Magnetic moments of V2Mo11Co13 (R-3m)

The starting structure is that of MoCo (R-3m), with the Mo on one of its sites replaced by V.

VASP relaxed the atoms and the lattice in PBE, with PBE PAW potentials (V_pv, Co, Mo_pv), a 520 eV cutoff, Gaussian smearing of 0.1 eV and 6×6×6 k-points along the computed cell's own vectors. The spins are collinear and spin–orbit coupling is left out, so no moment has an orbital part. An atom's moment is the part within a sphere round it, so the atoms' moments needn't add up to the cell's. In a test, such moments on V to Ni lay typically 0.2 to 0.4 μB from measured ordered moments.

Computing times, on virtual CPUs of a shared server
Method | k-points | Work | Runs | Total CPU time
PBE (VASP) | 6×6×6 | 1 cell of 26 atoms, relaxed | 4 | 15 h
A total includes any relaxation, mostly from another method's geometry, and further runs for band edges, spin states, other properties or references, whose cells and meshes can differ.

The PBE formation energy is against the pure elements, each relaxed by the same method, and has no fitted corrections. In a test on known compounds, such values lay typically 0.05 eV per atom from measured enthalpies, and over 0.18 in one case of ten. It doesn't show whether the crystal is stable against other compounds.

The crystal is trigonal (R-3m). Its 26-atom cell in POSCAR format:
V2Mo11Co13
1.0
-4.7604 0 0
2.3802 -4.1226 0
2.3802 1.3742 16.9459
V Co Mo
2 13 11
Direct
0.3465 0.6733 0.0198
0.6535 0.3267 0.9802
0.0895 0.2901 0.3797
0.0933 0.7951 0.8885
0.5803 0.2901 0.3797
0.5903 0.7951 0.8885
0.0895 0.7994 0.3797
0.0933 0.2982 0.8885
0.9067 0.2049 0.1115
0.9105 0.7099 0.6203
0.4097 0.2049 0.1115
0.4197 0.7099 0.6203
0.9067 0.7018 0.1115
0.9105 0.2006 0.6203
0 0 0
0.3476 0.1738 0.5214
0.6524 0.8262 0.4786
0.4469 0.7234 0.1703
0.4537 0.2269 0.6806
0.5463 0.7731 0.3194
0.5531 0.2766 0.8297
0.1619 0.0809 0.2428
0.1676 0.5838 0.7514
0.8324 0.4162 0.2486
0.8381 0.9191 0.7572
0 0.5 0.5

Spin moments in μB, in the same order of atoms:
PBE: 0.40 0.40 −0.03 0.12 −0.03 0.12 −0.03 0.12 0.12 −0.03 0.12 −0.03 0.12 −0.03 1.08 −0.01 −0.01 −0.04 0.01 0.01 −0.04 −0.05 0.00 0.00 −0.05 0.00

Property | Method and value
Net spin moment of the 26-atom cell | PBE gives 2.33 μB
Formation energy | PBE gives −0.043 eV/atom
Volume | PBE gives 12.79 Å³ per atom

In PBE the state given has parallel spins, and no gap or one of under 0.1 eV. Its spins started with sizes of 2.5 μB on V and 2.5 μB on Co. The crystal was first relaxed from a start with parallel spins, and two other patterns of signs were then tried at that geometry. Both ended with much the same moments as the first. An order that wasn't tried may lie lower. The relaxation kept the symmetry of the atoms and their starting spins. Any distortions of under 0.02 Å were then averaged out.